Crystal record: MoPt3Co2 (P-6m2)

This crystal was modelled from MoRu3Co2 (P-6m2; itself made from Ru by substitution) by replacing Ru by Cu, then replacing Cu by Pt.

Method
Structure relaxed by r2SCAN in the program VASP. Also run on that structure: PBEsol+SOC (VASP). Relaxed separately: PBEsol (VASP) and the machine-learned potential PET-OMat-S.

Computing times, on virtual CPUs of a shared Intel Xeon server
Method | k-points | One run
r2SCAN (VASP) | 16×16×3 | not given
r2SCAN (GPAW) | 16×16×3 | 8.6 min on 8 CPUs
PBEsol (VASP) | 16×16×3 | not given
PBEsol+SOC (VASP) | 16×16×3 | not given
LAK (VASP) | 16×16×3 | not given
HLE17 (VASP) | 16×16×3 | not given
PET-OMat-S | n/a | under 1 s on 1 CPU
PBEsol+DMFT (w2dynamics) | 24×24×4 | not given
One run is the wall time to compute the 6-atom cell from scratch, at fixed geometry with those k-points, plus any analysis of its bands, orbitals and charges, which differs between methods. DMFT's k-points and times are for primitive cells, which can have fewer atoms, and one run covers its bands and all the iterations of its loop.

r2SCAN tends to overstate a metal's moments. The density of states is a broadened average over interpolated bands, and can be 20% or more from the value at the Fermi level itself. Bulk MoPt3Co2 was computed with parallel spins. At its relaxed geometry under PBEsol, the lower of two antiparallel starts ends within 15 meV per magnetic atom, so the true order is left open.

Structure
The crystal is hexagonal (P-6m2). Its primitive cell in POSCAR format:
MoPt3Co2
1.0
2.749 0 0
-1.3745 2.3807 0
0 0 12.9097
Co Mo Pt
2 1 3
Direct
0 0 0.6611
0 0 0.3389
0 0 0
0.3333 0.6667 0.8254
0.3333 0.6667 0.1746
0.3333 0.6667 0.5

Properties
Formation energy (eV/atom): r2SCAN gives −0.066, PBEsol gives −0.049, PET-OMat-S gives −0.063
Spin moment per atom (μB): r2SCAN gives 0.79, PBEsol gives 0.71, PBEsol+SOC gives 0.71
Volume per atom (Å³): r2SCAN gives 14.08, PBEsol gives 13.75, PET-OMat-S gives 14.22
Bulk modulus (GPa): PET-OMat-S gives 216
Density of states at E_F (states/eV per atom): r2SCAN gives 0.96, PBEsol gives 1.11, PBEsol+SOC gives 1.17

It has no band gap in r2SCAN, and the states at the Fermi level are mainly Co d and Pt d. Dynamical mean-field theory (PBEsol+DMFT in w2dynamics; U = 7.3 eV and J = 0.88 eV on Co d; U = 3.2 eV and J = 0.53 eV on Mo d) describes the paramagnet at 600 K. Such results depend on U and J. The paramagnet is a metal whose quasiparticles are damped, so its mass enhancement is rough. It has a mass enhancement of 3.3 and unscreened d moments of up to 1.4 μB.

Stability
At 0 K, PET-OMat-S finds no imaginary vibration in a supercell of 24 atoms.